Computed properties of MnFe11Pt2Pd2 (Amm2)

The starting structure is that of Fe3Pt (Pm-3m), with 1/2 of the Pt replaced by Pd and 1/12 of the Fe replaced by Mn in one ordered arrangement.

Structure relaxed by PBEsol in the program VASP.

Computing times, on virtual CPUs of a shared Intel Xeon server
Method | k-points | One run
PBEsol (VASP) | 9×5×5 | 3.9 min on 16 CPUs
One run is the wall time to compute the 16-atom cell from scratch, at fixed geometry with those k-points, plus any analysis of its bands, orbitals and charges, which differs between methods.

The formation energy's elemental references include antiferromagnetic fcc Mn. The density of states is a broadened average over interpolated bands, and can be 20% or more from the value at the Fermi level itself. The spins were started parallel, and another order may lie lower.

data_MnFe11Pt2Pd2
_symmetry_space_group_name_H-M 'Amm2'
_symmetry_Int_Tables_number 38
_cell_length_a 3.81
_cell_length_b 14.914
_cell_length_c 7.03
_cell_angle_alpha 90
_cell_angle_beta 90
_cell_angle_gamma 90
loop_
_atom_site_label
_atom_site_fract_x
_atom_site_fract_y
_atom_site_fract_z
Mn1 0 0 0.6261
Fe1 0 0.2509 0.1252
Fe2 0.5 0.2488 0.3751
Fe3 0.5 0.1286 0.1247
Fe4 0.5 0 0.36
Fe5 0.5 0.3728 0.1256
Fe6 0 0 0.1234
Fe7 0.5 0 0.8885
Pd1 0 0.1244 0.3733
Pt1 0 0.374 0.377

Property | PBEsol
Formation energy (eV/atom) | 0.045
Spin moment per atom (μB) | 2.10
Volume per atom (Å³) | 12.48
Density of states within 0.4 eV of E_F (states/eV per atom) | 1.14

It has no band gap in PBEsol, and the states at the Fermi level are mainly Fe d. PBEsol in the program Quantum ESPRESSO has no result, as it relaxes the parent to another structure. TPSS in the program VASP has no result, as it relaxes the parent to another structure.

In PBEsol it is unstable against its elements.